Relaxed structures: CuO

A uniaxial stress strained a sheet of CuO in its plane, at right angles to a shortest lattice vector. Positive strain is tensile. The atoms and the rest of the lattice relaxed, so that the only stress is the imposed one.

A sheet of CuO, relaxed in PBEsol (GPAW):
4
Lattice="0 3.8295 0 -3.8295 0 0 0 0 13.0319" pbc="T T F"
Cu -1.915 0 6.26
O 0 0 6.516
O -1.915 1.915 6.516
Cu 0 1.915 6.772

A sheet of CuO, -1.2% uniaxial strain in its plane, at right angles to a shortest lattice vector, relaxed in PBEsol (GPAW):
4
Lattice="0 3.8567 0 -3.7835 0 0 0 0 13.0319" pbc="T T F"
Cu -1.892 0 6.252
O -1.892 1.928 6.478
O 0 0 6.554
Cu 0 1.928 6.78

A sheet of CuO, +1.2% uniaxial strain in its plane, at right angles to a shortest lattice vector, relaxed in PBEsol (GPAW):
4
Lattice="0 3.8029 0 -3.8754 0 0 0 0 13.0319" pbc="T T F"
Cu -1.938 0 6.269
O 0 0 6.479
O -1.938 1.901 6.553
Cu 0 1.901 6.763

A sheet of CuO, +2.4% uniaxial strain in its plane, at right angles to a shortest lattice vector, relaxed in PBEsol (GPAW):
4
Lattice="0 3.7817 0 -3.9214 0 0 0 0 13.0319" pbc="T T F"
Cu -1.961 0 6.278
O 0 0 6.462
O -1.961 1.891 6.569
Cu 0 1.891 6.754

A sheet of CuO, +2.4% uniaxial strain in its plane, at right angles to a shortest lattice vector, other dimensions held, relaxed in PBEsol (GPAW):
4
Lattice="0 3.8295 0 -3.9214 0 0 0 0 13.0319" pbc="T T F"
Cu -1.961 0 6.297
O 0 0 6.477
O -1.961 1.915 6.555
Cu 0 1.915 6.735
